Computed properties of Co6Ag (P-3m1)

This crystal was modelled from Co6Pd (P-3m1; itself made from Co by substitution) by replacing Pd by Ag.

Method
Structure relaxed by PBEsol in the program VASP. Relaxed separately: the machine-learned potential PET-OMat-S.

Computing times, on virtual CPUs of a shared server
Method | k-points | One run
PBEsol (VASP) | 16×16×1 | 4.4 min on 16 CPUs
PET-OMat-S | n/a | under 1 s on 1 CPU
One run is the wall time to compute the 14-atom cell from scratch, at fixed geometry with those k-points, plus any analysis of its bands, orbitals and charges, which differs between methods.

The density of states is a broadened average over interpolated bands, and can be 20% or more from the value at the Fermi level itself. The spins were started parallel, and another order may lie lower.

Properties
Property | PBEsol | PET-OMat-S
Formation energy (eV/atom) | 0.161 | 0.154
Spin moment per atom (μB) | 1.36 | n/a
Volume per atom (Å³) | 11.33 | 11.91
Bulk modulus (GPa) | n/a | 166
Density of states within 0.4 eV of E_F (states/eV per atom) | 0.91 | n/a

It has no band gap in PBEsol, and the states at the Fermi level are mainly Co d.

Stability
At 0 K, PET-OMat-S finds no imaginary vibration at the zone centre. In PBEsol it is unstable against its elements.

Structure
{"space_group": "P-3m1 (No. 164)", "abc_angstrom": [2.529, 2.529, 28.641], "angles": [90, 90, 120], "sites": [["Co", "2d", 0.6667, 0.3333, 0.1956], ["Co", "2d", 0.6667, 0.3333, 0.0325], ["Co", "2d", 0.3333, 0.6667, 0.2617], ["Co", "2d", 0.6667, 0.3333, 0.3304], ["Co", "2d", 0.3333, 0.6667, 0.398], ["Co", "2d", 0.6667, 0.3333, 0.466], ["Ag", "2d", 0.3333, 0.6667, 0.1142]]}